Relaxed structures: Mg3In2Ge3N8

In Mg3In2Ge3N8, one Mg atom in 6 (site 1 of 2) was replaced by Na or Zn. All runs used one cell of 32 atoms, in which the atoms and the lattice relaxed.

Mg3In2Ge3N8 (P-4), relaxed in HSE06:
{"group": "P-4", "cell": {"a": 4.725, "c": 9.042}, "sites": [["Ge", "1d", 0.5, 0.5, 0.5], ["Ge", "2g", 0, 0.5, 0.7493], ["In", "1a", 0, 0, 0], ["In", "1b", 0, 0, 0.5], ["Mg", "1c", 0.5, 0.5, 0], ["Mg", "2g", 0, 0.5, 0.2515], ["N", "4h", 0.2325, 0.7285, 0.8573], ["N", "4h", 0.2517, 0.2933, 0.6212]]}

Mg3In2Ge3N8 (P-4), relaxed in PBEsol:
{"group": "P-4", "cell": {"a": 4.736, "c": 9.054}, "sites": [["Ge", "1d", 0.5, 0.5, 0.5], ["Ge", "2g", 0, 0.5, 0.7497], ["In", "1a", 0, 0, 0], ["In", "1b", 0, 0, 0.5], ["Mg", "1c", 0.5, 0.5, 0], ["Mg", "2g", 0, 0.5, 0.2515], ["N", "4h", 0.2338, 0.7285, 0.8577], ["N", "4h", 0.2525, 0.2921, 0.6219]]}

Mg3In2Ge3N8 (P-4), relaxed in r2SCAN+D3(BJ)-ATM:
{"group": "P-4", "cell": {"a": 4.723, "c": 9.031}, "sites": [["Ge", "1d", 0.5, 0.5, 0.5], ["Ge", "2g", 0, 0.5, 0.7496], ["In", "1a", 0, 0, 0], ["In", "1b", 0, 0, 0.5], ["Mg", "1c", 0.5, 0.5, 0], ["Mg", "2g", 0, 0.5, 0.2517], ["N", "4h", 0.234, 0.7281, 0.8573], ["N", "4h", 0.2528, 0.2927, 0.6218]]}

Na substituting for Mg (site 1 of 2) in Mg3In2Ge3N8 (P-4), 1 in 6, spin-polarized, relaxed in HSE06:
32
Lattice="-4.7435 4.7734 0 -4.7348 -4.7647 0 4.7391 -0.0043 9.0673" pbc="T T T"
N -5.712 1.471 1.137
N -3.771 3.306 1.137
N -3.649 -1.281 1.315
N -1.09 1.286 1.315
Na -7.109 0.006 2.198
Ge -4.737 -2.38 2.315
Mg -2.37 0.002 2.301
Ge -4.741 2.389 2.365
N -3.576 -3.3 3.496
N -5.898 -1.46 3.496
N -1.183 -1.387 3.464
N -3.556 1.391 3.464
Ge -2.38 -2.371 4.559
In -4.758 -0.025 4.551
In 0.019 0.03 4.551
Ge -2.36 2.376 4.559
N -1.382 -3.56 5.629
N 1.386 -1.21 5.629
N -3.339 -1.18 5.665
N -1.4 1.185 5.665
Mg 0.002 -2.385 6.783
Ge -2.37 0.002 6.819
Ge 2.37 -0.002 6.757
Mg -0.002 2.385 6.797
N 1.29 1.084 7.74
N -1.294 3.685 7.74
N -1.288 -1.111 7.798
N -3.451 1.116 7.798
Mg 2.353 -2.326 9.034
In 0.033 -0.015 9.049
In 4.707 0.011 9.049
Mg 2.386 2.322 9.034

Na substituting for Mg (site 1 of 2) in Mg3In2Ge3N8 (P-4), 1 in 6, spin-polarized, relaxed in PBEsol:
32
Lattice="-4.7551 4.7874 0 -4.7474 -4.7797 0 4.7512 -0.0038 9.0631" pbc="T T T"
N -5.741 1.468 1.133
N -3.766 3.323 1.133
N -3.652 -1.286 1.313
N -1.099 1.29 1.313
Na -7.127 0.006 2.195
Ge -4.749 -2.388 2.31
Mg -2.376 0.002 2.3
Ge -4.753 2.396 2.35
N -3.581 -3.317 3.488
N -5.917 -1.459 3.488
N -1.191 -1.385 3.454
N -3.56 1.389 3.454
In -4.77 -0.023 4.547
In 0.019 0.027 4.547
Ge -2.385 -2.378 4.556
Ge -2.367 2.382 4.556
N -1.381 -3.567 5.634
N 1.385 -1.217 5.634
N -3.354 -1.188 5.668
N -1.397 1.192 5.668
Mg 0.002 -2.392 6.78
Ge -2.376 0.002 6.818
Ge 2.376 -0.002 6.76
Mg -0.002 2.392 6.794
N 1.291 1.093 7.744
N -1.295 3.691 7.744
N -1.29 -1.122 7.794
N -3.461 1.126 7.794
Mg 2.355 -2.335 9.034
Mg 2.396 2.331 9.034
In 0.025 -0.015 9.051
In 4.726 0.011 9.051

Na substituting for Mg (site 1 of 2) in Mg3In2Ge3N8 (P-4), 1 in 6, spin-polarized, relaxed in r2SCAN:
32
Lattice="-4.7503 4.7842 0 -4.7442 -4.7782 0 4.7472 -0.003 9.0695" pbc="T T T"
N -5.733 1.471 1.142
N -3.765 3.316 1.142
N -3.651 -1.287 1.317
N -1.096 1.29 1.317
Na -7.121 0.005 2.196
Ge -4.746 -2.388 2.313
Mg -2.374 0.002 2.303
Ge -4.749 2.394 2.359
N -3.578 -3.31 3.492
N -5.913 -1.466 3.492
N -1.19 -1.389 3.459
N -3.557 1.392 3.459
In -4.768 -0.025 4.549
In 0.021 0.028 4.549
Ge -2.384 -2.378 4.559
Ge -2.364 2.381 4.559
N -1.385 -3.565 5.636
N 1.388 -1.216 5.636
N -3.348 -1.188 5.669
N -1.399 1.191 5.669
Mg 0.002 -2.391 6.783
Ge -2.374 0.002 6.82
Ge 2.374 -0.002 6.764
Mg -0.002 2.391 6.796
N 1.292 1.091 7.745
N -1.295 3.69 7.745
N -1.293 -1.12 7.797
N -3.454 1.124 7.797
Mg 2.354 -2.333 9.038
Mg 2.393 2.33 9.038
In 0.026 -0.016 9.055
In 4.721 0.013 9.055

Na substituting for Mg (site 1 of 2) in Mg3In2Ge3N8 (P-4), 1 in 6, spin-polarized, relaxed in r2SCAN+D3(BJ)-ATM:
32
Lattice="-4.739 4.7735 0 -4.7324 -4.767 0 4.7357 -0.0032 9.0451" pbc="T T T"
N -5.722 1.468 1.139
N -3.753 3.309 1.139
N -3.64 -1.284 1.313
N -1.096 1.287 1.313
Na -7.104 0.005 2.187
Ge -4.734 -2.382 2.305
Mg -2.368 0.002 2.297
Ge -4.737 2.388 2.353
N -1.188 -1.384 3.45
N -3.548 1.387 3.45
N -3.567 -3.304 3.48
N -5.901 -1.46 3.48
Ge -2.377 -2.372 4.547
In -4.757 -0.025 4.537
In 0.022 0.028 4.537
Ge -2.358 2.375 4.547
N -1.38 -3.556 5.622
N 1.383 -1.215 5.622
N -3.341 -1.186 5.655
N -1.395 1.189 5.655
Ge 2.368 -0.002 6.746
Mg 0.002 -2.385 6.765
Ge -2.368 0.002 6.803
Mg -0.002 2.385 6.778
N 1.288 1.091 7.725
N -1.291 3.679 7.725
N -1.29 -1.12 7.777
N -3.446 1.123 7.777
Mg 2.348 -2.327 9.014
In 0.026 -0.015 9.031
In 4.71 0.012 9.031
Mg 2.388 2.323 9.014

Zn substituting for Mg (site 1 of 2) in Mg3In2Ge3N8 (P-4), 1 in 6, relaxed in HSE06:
32
Lattice="-4.7165 4.7152 0 -4.7064 -4.7051 0 4.7114 -0.0051 9.0669" pbc="T T T"
In -4.704 -4.701 0.002
Mg -2.359 -2.36 0.005
Mg -7.059 -2.34 0.005
In -4.714 0.001 0.002
N -3.612 -1.273 1.291
N -5.813 1.281 1.3
N -1.099 1.278 1.291
N -3.615 3.44 1.3
Ge -4.709 -2.35 2.267
Zn -7.067 0.008 2.252
Mg -2.356 0.003 2.283
Ge -4.714 2.36 2.292
N -3.519 -3.327 3.427
N -5.898 -1.373 3.427
N -1.184 -1.379 3.437
N -3.528 1.384 3.437
Ge -2.353 -2.358 4.533
In -4.722 0.005 4.531
In 0.01 0 4.531
Ge -2.359 2.363 4.533
N -1.378 -3.523 5.636
N -3.331 -1.184 5.627
N 1.383 -1.188 5.636
N -1.38 1.189 5.627
Mg 0.003 -2.355 6.787
Ge -2.356 0.003 6.788
Ge 2.356 -0.003 6.802
Mg -0.003 2.355 6.788
N -1.278 -1.093 7.77
N -3.433 1.098 7.77
N 1.278 1.098 7.78
N -1.283 3.612 7.78

Zn substituting for Mg (site 1 of 2) in Mg3In2Ge3N8 (P-4), 1 in 6, relaxed in PBEsol:
32
Lattice="-4.7246 4.7207 0 -4.712 -4.7081 0 4.7183 -0.0063 9.0866" pbc="T T T"
In -4.708 -4.705 0.004
Mg -7.068 -2.337 0.008
In -4.723 0.003 0.004
Mg -7.087 2.355 0.008
N -3.61 -1.273 1.288
N -5.832 1.277 1.307
N -1.109 1.279 1.288
N -3.61 3.45 1.307
Ge -4.715 -2.351 2.265
Zn -7.077 0.009 2.259
Mg -2.359 0.003 2.288
Ge -4.721 2.363 2.296
N -3.514 -3.343 3.419
N -5.916 -1.359 3.419
N -1.19 -1.374 3.439
N -3.529 1.38 3.439
Ge -2.355 -2.362 4.541
In -4.73 0.006 4.54
In 0.012 0 4.54
Ge -2.363 2.368 4.541
N -3.343 -1.19 5.642
N -1.375 1.197 5.642
N -1.374 -3.522 5.656
N 1.38 -1.192 5.656
Mg 0.003 -2.357 6.802
Ge -2.359 0.003 6.804
Ge 2.359 -0.003 6.823
Mg -0.003 2.357 6.803
N -1.28 -1.099 7.789
N -3.438 1.105 7.789
N 1.28 1.107 7.803
N -1.287 3.607 7.803

Zn substituting for Mg (site 1 of 2) in Mg3In2Ge3N8 (P-4), 1 in 6, relaxed in r2SCAN:
32
Lattice="-4.7231 4.7226 0 -4.7124 -4.7119 0 4.7177 -0.0053 9.0816" pbc="T T T"
In -4.708 -4.708 0.003
Mg -2.362 -2.364 0.006
Mg -7.068 -2.343 0.006
In -4.722 0.002 0.003
N -3.612 -1.276 1.293
N -5.827 1.284 1.306
N -1.106 1.281 1.293
N -3.614 3.444 1.306
Ge -4.715 -2.353 2.266
Zn -7.077 0.008 2.255
Mg -2.359 0.003 2.288
Ge -4.72 2.364 2.296
N -3.517 -3.336 3.424
N -5.913 -1.371 3.424
N -1.19 -1.379 3.439
N -3.528 1.384 3.439
Ge -2.356 -2.362 4.54
In -4.73 0.005 4.537
In 0.012 0.001 4.537
Ge -2.362 2.367 4.54
N -3.339 -1.19 5.639
N -1.379 1.196 5.639
N -1.379 -3.524 5.65
N 1.384 -1.194 5.65
Mg 0.003 -2.359 6.796
Ge -2.359 0.003 6.8
Ge 2.359 -0.003 6.817
Mg -0.003 2.359 6.799
N -1.283 -1.1 7.782
N -3.435 1.105 7.782
N 1.282 1.105 7.794
N -1.287 3.612 7.794

Zn substituting for Mg (site 1 of 2) in Mg3In2Ge3N8 (P-4), 1 in 6, relaxed in r2SCAN+D3(BJ)-ATM:
32
Lattice="-4.7124 4.7117 0 -4.702 -4.7012 0 4.7072 -0.0052 9.0574" pbc="T T T"
In -4.698 -4.698 0.003
Mg -2.357 -2.359 0.006
Mg -7.052 -2.337 0.006
In -4.711 0.002 0.003
N -3.602 -1.273 1.289
N -5.816 1.281 1.302
N -1.105 1.278 1.289
N -3.603 3.436 1.302
Zn -7.061 0.008 2.25
Ge -4.705 -2.348 2.26
Mg -2.354 0.003 2.282
Ge -4.71 2.358 2.289
N -3.509 -3.329 3.414
N -5.9 -1.367 3.414
N -1.188 -1.375 3.429
N -3.52 1.38 3.429
Ge -2.351 -2.356 4.528
In -4.719 0.005 4.525
In 0.012 0 4.525
Ge -2.357 2.361 4.528
N -1.375 -3.515 5.636
N -3.332 -1.188 5.625
N 1.38 -1.192 5.636
N -1.375 1.194 5.625
Mg 0.003 -2.353 6.778
Ge -2.354 0.003 6.783
Ge 2.354 -0.003 6.799
Mg -0.003 2.353 6.779
N -1.279 -1.099 7.762
N -3.428 1.104 7.762
N 1.279 1.105 7.773
N -1.284 3.602 7.773
